Relaxed structures: Hf2Ti2Se7Te

Sheets with different numbers of (100) layers were taken from layered Hf2Ti2Se7Te, stacked as in the bulk. Indices refer to the conventional cell of the ordered crystal (Pm). Each sheet stands free in vacuum, and its atoms and in-plane lattice relaxed.

Hf2Ti2Se7Te (Pm), relaxed in rVV10:
{"group": "Pm", "cell": {"a": 6.255, "b": 3.704, "c": 12.903, "beta": 90.04}, "sites": [["Hf", "1b", 0.989, 0.5, 0.7555], ["Hf", "1b", 0.9948, 0.5, 0.2488], ["Se", "1a", 0.2523, 0, 0.1626], ["Se", "1a", 0.7397, 0, 0.3358], ["Se", "1a", 0.7412, 0, 0.8403], ["Se", "1b", 0.2424, 0.5, 0.9239], ["Se", "1b", 0.246, 0.5, 0.4173], ["Se", "1b", 0.748, 0.5, 0.0791], ["Se", "1b", 0.7617, 0.5, 0.5783], ["Te", "1a", 0.2908, 0, 0.6609], ["Ti", "1a", 0.9948, 0, 0.4937], ["Ti", "1a", 0.9992, 0, 0.0037]]}

A sheet of Hf2Ti2Se7Te (Pm), 1 layer, relaxed in r2SCAN+D3(BJ):
12
Lattice="12.7773 0 0 0 3.6737 0 0 0 16.4479" pbc="T T F"
Te 8.439 0 6.468
Se 2.084 0 6.815
Se 5.324 1.837 6.834
Se 11.818 1.837 6.837
Ti 0.032 0 8.341
Ti 6.334 0 8.337
Hf 9.634 1.837 8.347
Hf 3.181 1.837 8.392
Se 7.413 1.837 9.782
Se 4.317 0 9.926
Se 10.703 0 9.873
Se 0.997 1.837 9.882

A sheet of Hf2Ti2Se7Te (Pm), 1 layer, relaxed in rVV10:
12
Lattice="12.89 0 0 0 3.6988 0 0 0 16.4479" pbc="T T F"
Te 8.512 0 6.438
Se 2.105 0 6.766
Se 5.383 1.849 6.807
Se 11.917 1.849 6.799
Ti 0.033 0 8.328
Ti 6.376 0 8.359
Hf 3.203 1.849 8.382
Hf 9.722 1.849 8.358
Se 7.482 1.849 9.821
Se 10.806 0 9.911
Se 1.008 1.849 9.904
Se 4.348 0 9.961

A sheet of Hf2Ti2Se7Te (Pm), 2 layers, relaxed in r2SCAN+D3(BJ):
24
Lattice="12.7669 0 0 0 3.6698 0 0 0 22.7052" pbc="T T F"
Te 8.435 0 6.46
Se 2.085 0 6.83
Se 5.313 1.835 6.829
Se 11.826 1.835 6.845
Ti 6.321 0 8.333
Hf 9.635 1.835 8.331
Ti 0.036 0 8.365
Hf 3.181 1.835 8.404
Se 7.406 1.835 9.761
Se 4.322 0 9.937
Se 10.694 0 9.872
Se 1.004 1.835 9.901
Te 8.445 0 12.789
Se 2.074 0 13.026
Se 5.342 1.835 13.077
Se 11.777 1.835 13.087
Ti 0.036 0 14.563
Ti 6.329 0 14.6
Hf 3.181 1.835 14.601
Hf 9.627 1.835 14.66
Se 1.006 1.835 16.1
Se 7.389 1.835 16.068
Se 4.288 0 16.156
Se 10.728 0 16.161

A sheet of Hf2Ti2Se7Te (Pm), 2 layers, relaxed in rVV10:
24
Lattice="12.8922 0 0 0 3.7003 0 0 0 22.7052" pbc="T T F"
Te 8.511 0 6.411
Se 2.108 0 6.774
Se 5.37 1.85 6.786
Se 11.942 1.85 6.794
Ti 0.039 0 8.345
Ti 6.367 0 8.338
Hf 9.737 1.85 8.318
Hf 3.207 1.85 8.385
Se 7.483 1.85 9.778
Se 10.802 0 9.893
Se 1.014 1.85 9.917
Se 4.359 0 9.963
Te 8.529 0 12.778
Se 2.097 0 12.992
Se 5.401 1.85 13.06
Se 11.887 1.85 13.064
Ti 0.041 0 14.563
Ti 6.383 0 14.629
Hf 3.209 1.85 14.606
Hf 9.725 1.85 14.691
Se 1.017 1.85 16.136
Se 7.461 1.85 16.119
Se 4.325 0 16.202
Se 10.844 0 16.215
